Relaxed structures: CuInS2

The outermost plane of S on both faces of a (010) film of CuInS2 was replaced by O, Se or Te. The film has 16 atoms in its cell. They relaxed, at the in-plane lattice that an earlier step gave it.

A (010) film of CuInS2, about 8 Å thick (on the ordered crystal's own axes), relaxed in PBEsol (our DFT code):
16
Lattice="6.3826 0 0 0 6.7161 0 0 0 19.0482" pbc="T T F"
S 5.708 3.725 6.403
S 2.164 6.163 6.622
In 3.488 4.174 7.074
Cu 0.059 5.631 7.197
S 5.607 0.617 8.382
Cu 6.293 2.86 8.412
In 3.111 0.608 8.596
S 2.177 2.898 8.739
S 5.369 3.818 10.309
In 6.302 6.108 10.452
Cu 3.102 3.856 10.636
S 2.416 6.099 10.666
Cu 3.25 1.085 11.851
In 0.297 2.542 11.974
S 5.356 0.553 12.426
S 2.516 2.991 12.645

A (010) film of CuInS2, about 8 Å thick (on the ordered crystal's own axes), relaxed in WC (SIESTA):
16
Lattice="6.3826 0 0 0 6.7161 0 0 0 19.0482" pbc="T T F"
S 5.711 3.662 6.285
S 2.17 6.177 6.546
In 3.509 4.177 7.031
Cu 0.056 5.566 7.179
S 5.606 0.593 8.371
Cu 6.282 2.881 8.359
In 3.087 0.597 8.566
S 2.186 2.92 8.742
S 5.378 3.796 10.306
In 6.278 6.119 10.482
Cu 3.09 3.835 10.689
S 2.415 6.123 10.677
Cu 3.248 1.15 11.869
In 0.318 2.539 12.017
S 5.361 0.539 12.502
S 2.52 3.054 12.763

A (010) film of CuInS2, about 8 Å thick (on the ordered crystal's own axes), with O for the outermost S, relaxed in PBEsol (our DFT code):
16
Lattice="6.3826 0 0 0 6.7161 0 0 0 19.2496" pbc="T T F"
S 2.199 6.073 6.728
O 5.55 3.954 7.174
In 3.595 4.192 7.395
Cu 0.197 5.543 7.387
S 5.595 0.625 8.424
In 3.109 0.55 8.723
Cu 6.254 2.818 8.665
S 2.109 2.804 8.775
S 5.3 3.912 10.474
In 6.301 6.166 10.526
Cu 3.062 3.898 10.585
S 2.404 6.091 10.825
Cu 3.389 1.173 11.863
In 0.404 2.524 11.855
O 2.358 2.762 12.076
S 5.39 0.643 12.521

A (010) film of CuInS2, about 8 Å thick (on the ordered crystal's own axes), with Se for the outermost S, relaxed in PBEsol (our DFT code):
16
Lattice="6.3826 0 0 0 6.7161 0 0 0 19.2496" pbc="T T F"
Se 5.74 3.635 6.313
S 2.153 6.18 6.73
In 3.486 4.189 7.157
Cu 0.039 5.63 7.288
S 5.601 0.602 8.485
Cu 6.3 2.844 8.512
In 3.103 0.627 8.697
S 2.186 2.923 8.853
S 5.378 3.793 10.396
In 6.295 6.089 10.552
Cu 3.108 3.872 10.738
S 2.409 6.114 10.765
Cu 3.23 1.086 11.962
In 0.295 2.527 12.092
S 5.344 0.536 12.519
Se 2.549 3.081 12.937

A (010) film of CuInS2, about 8 Å thick (on the ordered crystal's own axes), with Te for the outermost S, relaxed in PBEsol (our DFT code):
16
Lattice="6.3826 0 0 0 6.7161 0 0 0 19.2496" pbc="T T F"
Te 5.788 3.502 6.035
S 2.121 6.205 6.75
In 3.496 4.229 7.143
Cu 6.376 5.594 7.273
S 5.591 0.574 8.487
Cu 6.318 2.839 8.468
In 3.091 0.663 8.697
S 2.209 2.97 8.879
S 5.401 3.746 10.371
In 6.282 6.053 10.553
Cu 3.127 3.877 10.781
S 2.4 6.142 10.763
Cu 3.185 1.122 11.976
In 0.305 2.487 12.106
S 5.313 0.511 12.499
Te 2.596 3.215 13.214

A (010) film of CuInS2, about 8 Å thick (on the ordered crystal's own axes), with Te for the outermost S, relaxed in WC (SIESTA):
16
Lattice="6.3826 0 0 0 6.7161 0 0 0 19.2496" pbc="T T F"
Te 5.778 3.436 5.923
S 2.13 6.214 6.671
In 3.519 4.227 7.113
Cu 0.012 5.526 7.275
Cu 6.304 2.861 8.427
S 5.59 0.553 8.474
In 3.067 0.648 8.667
S 2.208 2.984 8.877
S 5.399 3.732 10.372
In 6.258 6.068 10.582
Cu 3.112 3.855 10.823
S 2.399 6.163 10.775
Cu 3.203 1.19 11.974
In 0.328 2.489 12.137
S 5.322 0.502 12.579
Te 2.587 3.28 13.326
